Relaxed structures: CdPbO2

In CdPbO2, a fraction x of the Cd atoms was replaced by Mg. Every composition used one cell of 24 atoms with 6 of these sites, and the atoms and the lattice relaxed.

CdPbO2 (P4mm), relaxed in r2SCAN+rVV10:
{"group": "P4mm", "cell": {"a": 4.21, "c": 11.871}, "sites": [["Cd", "1a", 0, 0, 0.6184], ["Cd", "1b", 0.5, 0.5, 0.0611], ["Cd", "1b", 0.5, 0.5, 0.72], ["O", "2c", 0, 0.5, 0.0075], ["O", "2c", 0, 0.5, 0.3329], ["O", "2c", 0, 0.5, 0.6696], ["Pb", "1a", 0, 0, 0.24], ["Pb", "1a", 0, 0, 0.9154], ["Pb", "1b", 0.5, 0.5, 0.4253]]}

MgCd2Pb3O6 (Imm2), unstable to distortion according to a learned potential, relaxed in rVV10:
{"group": "Imm2", "cell": {"a": 5.933, "b": 5.933, "c": 25.14}, "sites": [["Cd", "2a", 0, 0, 0.1413], ["Cd", "2a", 0, 0, 0.4699], ["Cd", "2a", 0, 0, 0.641], ["Cd", "2b", 0, 0.5, 0.6905], ["Mg", "2a", 0, 0, 0.9807], ["Mg", "2b", 0, 0.5, 0.178], ["O", "8e", 0.2396, 0.2606, 0.1684], ["O", "8e", 0.2405, 0.2403, 0.9949], ["O", "8e", 0.25, 0.2503, 0.8332], ["Pb", "2a", 0, 0, 0.2868], ["Pb", "2a", 0, 0, 0.7869], ["Pb", "2b", 0, 0.5, 0.0401], ["Pb", "2b", 0, 0.5, 0.3791], ["Pb", "2b", 0, 0.5, 0.5407], ["Pb", "2b", 0, 0.5, 0.8791]]}

MgCdPb2O4 (I4mm), unstable to distortion according to a learned potential, relaxed in rVV10:
{"group": "I4mm", "cell": {"a": 5.862, "c": 25.516}, "sites": [["Cd", "2a", 0, 0, 0.8076], ["Cd", "4b", 0, 0.5, 0.3604], ["Mg", "2a", 0, 0, 0.3214], ["Mg", "4b", 0, 0.5, 0.0192], ["O", "8c", 0.2401, 0.2401, 0.3318], ["O", "8c", 0.2499, 0.2499, 0.6673], ["O", "8c", 0.2499, 0.2499, 0.0064], ["Pb", "2a", 0, 0, 0.1211], ["Pb", "2a", 0, 0, 0.4606], ["Pb", "2a", 0, 0, 0.6211], ["Pb", "2a", 0, 0, 0.9599], ["Pb", "4b", 0, 0.5, 0.2136]]}

Mg5CdPb6O12 (I4mm), unstable to distortion according to a learned potential, relaxed in rVV10:
{"group": "I4mm", "cell": {"a": 5.757, "c": 26.379}, "sites": [["Cd", "2a", 0, 0, 0.857], ["Mg", "2a", 0, 0, 0.0192], ["Mg", "2a", 0, 0, 0.337], ["Mg", "2a", 0, 0, 0.5189], ["Mg", "4b", 0, 0.5, 0.3282], ["O", "8c", 0.2411, 0.2411, 0.3338], ["O", "8c", 0.2497, 0.2497, 0.1666], ["O", "8c", 0.2499, 0.2499, 0.0058], ["Pb", "2a", 0, 0, 0.2116], ["Pb", "2a", 0, 0, 0.713], ["Pb", "4b", 0, 0.5, 0.1208], ["Pb", "4b", 0, 0.5, 0.4603]]}

MgPbO2 (P4mm), relaxed in r2SCAN+rVV10:
{"group": "P4mm", "cell": {"a": 3.96, "c": 13.423}, "sites": [["Mg", "1a", 0, 0, 0.0361], ["Mg", "1a", 0, 0, 0.6659], ["Mg", "1b", 0.5, 0.5, 0.6774], ["O", "2c", 0, 0.5, 0.0096], ["O", "2c", 0, 0.5, 0.3342], ["O", "2c", 0, 0.5, 0.6721], ["Pb", "1a", 0, 0, 0.4232], ["Pb", "1b", 0.5, 0.5, 0.2445], ["Pb", "1b", 0.5, 0.5, 0.921]]}

MgPbO2 (P4mm), relaxed in rVV10:
{"group": "P4mm", "cell": {"a": 4.023, "c": 13.45}, "sites": [["Mg", "1a", 0, 0, 0.6753], ["Mg", "1b", 0.5, 0.5, 0.0387], ["Mg", "1b", 0.5, 0.5, 0.6673], ["O", "2c", 0, 0.5, 0.0127], ["O", "2c", 0, 0.5, 0.332], ["O", "2c", 0, 0.5, 0.6727], ["Pb", "1a", 0, 0, 0.2402], ["Pb", "1a", 0, 0, 0.9215], ["Pb", "1b", 0.5, 0.5, 0.4221]]}
